Crystal record: TaVNb2W2C6 (Amm2)

This crystal was built from TaNbWC3 (I4mm; itself made from TaC by substitution) by replacing 50% of the Ta by V in an ordered pattern.

Structure relaxed by r2SCAN in a DFT program. Relaxed separately: the hybrid HSE06 and PBEsol.

Computing times, on virtual CPUs of a shared AMD EPYC server
Method | k-points | One run
r2SCAN | 7×7×7 | 1.9 min on 1 CPU
PBEsol | 7×7×7 | 60 s on 1 CPU
r2SCAN+rVV10 | 7×7×7 | 65 s on 1 CPU
HSE06 | 7×7×7 | 3.9 min on 6 CPUs
One run is the wall time to compute the 12-atom cell from scratch, at fixed geometry with those k-points, plus any analysis of its bands, orbitals and charges, which differs between methods.

A machine-learned potential finds that this structure, once disturbed, distorts and gains at least 5 meV per atom. The formation energy's elemental references include diamond-cubic C. HSE06 tends to make a metal's bands too wide and its moments too large, so a GGA is often nearer to measurement. The density of states is a broadened average over interpolated bands, and can be 20% or more from the value at the Fermi level itself.

The crystal is orthorhombic (Amm2). Its primitive cell in fractional coordinates:
a, b, c = 4.393, 4.394, 6.941 Å; α, β, γ = 108.45°, 90°, 90°
C 0.5 0.3316 0.6633
C 0 0.8338 0.6675
C 0 0.1648 0.3296
C 0.5 0.6651 0.3303
C 0 0.5002 0.0003
C 0.5 0.004 0.0081
Nb 0 0.331 0.662
Nb 0.5 0.8323 0.6646
V 0.5 0.1665 0.333
Ta 0 0.6659 0.3319
W 0 0.0025 0.005
W 0.5 0.5022 0.0044

At 0 K, r2SCAN finds no imaginary vibration at the zone centre, though the machine-learned potential MACE-MPA-0 finds it unstable, with imaginary vibration in a supercell of 48 atoms (down to 56i cm⁻¹).

Formation energy (eV/atom): r2SCAN gives −0.367, HSE06 gives −0.332, PBEsol gives −0.345
Volume per atom (Å³): r2SCAN gives 10.59, HSE06 gives 10.41, PBEsol gives 10.40
Bulk modulus (GPa): PBEsol gives 347
Density of states within 0.4 eV of E_F (states/eV per atom): r2SCAN gives 0.46, HSE06 gives 0.37, PBEsol gives 0.46

It has no band gap in r2SCAN. It has none in HSE06 either.